Relaxed structures: Sn2Ge2STe3

In Sn2Ge2STe3, every Sn atom was replaced by Cr, Co or Pb. Each began in the structure of Sn2Ge2STe3, and the atoms and the lattice relaxed within its symmetry.

Cr2Ge2STe3 (R3m), spin-polarized, unstable to distortion according to a learned potential, relaxed in PBEsol:
{"group": "R3m", "cell": {"a": 3.974, "c": 38.612}, "sites": [["Cr", "3a", 0, 0, 0.4956], ["Cr", "3a", 0, 0, 0.7431], ["Ge", "3a", 0, 0, 0.0092], ["Ge", "3a", 0, 0, 0.2505], ["S", "3a", 0, 0, 0.3817], ["Te", "3a", 0, 0, 0.1206], ["Te", "3a", 0, 0, 0.6298], ["Te", "3a", 0, 0, 0.8695]]}

Co2Ge2STe3 (R3m), relaxed in PBEsol (doubtful: two programs disagree under PBEsol):
{"group": "R3m", "cell": {"a": 3.694, "c": 41.896}, "sites": [["Co", "3a", 0, 0, 0.4971], ["Co", "3a", 0, 0, 0.7198], ["Ge", "3a", 0, 0, 0.0193], ["Ge", "3a", 0, 0, 0.2511], ["S", "3a", 0, 0, 0.3961], ["Te", "3a", 0, 0, 0.1316], ["Te", "3a", 0, 0, 0.6235], ["Te", "3a", 0, 0, 0.8617]]}

Pb2Ge2STe3 (R3m), relaxed in PBEsol:
{"group": "R3m", "cell": {"a": 4.251, "c": 42.513}, "sites": [["Ge", "3a", 0, 0, 0.7455], ["Ge", "3a", 0, 0, 0.9996], ["Pb", "3a", 0, 0, 0.2626], ["Pb", "3a", 0, 0, 0.5004], ["S", "3a", 0, 0, 0.6303], ["Te", "3a", 0, 0, 0.1147], ["Te", "3a", 0, 0, 0.3691], ["Te", "3a", 0, 0, 0.8778]]}

Pb2Ge2STe3 (R3m), relaxed in LC-ωPBE:
{"group": "R3m", "cell": {"a": 4.199, "c": 46.179}, "sites": [["Ge", "3a", 0, 0, 0.2515], ["Ge", "3a", 0, 0, 0.997], ["Pb", "3a", 0, 0, 0.4964], ["Pb", "3a", 0, 0, 0.7354], ["S", "3a", 0, 0, 0.3737], ["Te", "3a", 0, 0, 0.1256], ["Te", "3a", 0, 0, 0.6328], ["Te", "3a", 0, 0, 0.8877]]}

Co2Ge2STe3 (R3m), held on the lattice of Sn2Ge2STe3, spin-polarized, relaxed in r2SCAN:
{"group": "R3m", "cell": {"a": 4.233, "c": 44.367}, "sites": [["Co", "3a", 0, 0, 0.5187], ["Co", "3a", 0, 0, 0.6858], ["Ge", "3a", 0, 0, 0.0078], ["Ge", "3a", 0, 0, 0.2583], ["S", "3a", 0, 0, 0.3665], ["Te", "3a", 0, 0, 0.1592], ["Te", "3a", 0, 0, 0.6249], ["Te", "3a", 0, 0, 0.8789]]}

Co2Ge2STe3 (R3m), held on the lattice of Sn2Ge2STe3, spin-polarized, relaxed in PBEsol:
{"group": "R3m", "cell": {"a": 4.205, "c": 41.938}, "sites": [["Co", "3a", 0, 0, 0.5166], ["Co", "3a", 0, 0, 0.6847], ["Ge", "3a", 0, 0, 0.0105], ["Ge", "3a", 0, 0, 0.2578], ["S", "3a", 0, 0, 0.3699], ["Te", "3a", 0, 0, 0.1579], ["Te", "3a", 0, 0, 0.6255], ["Te", "3a", 0, 0, 0.8771]]}
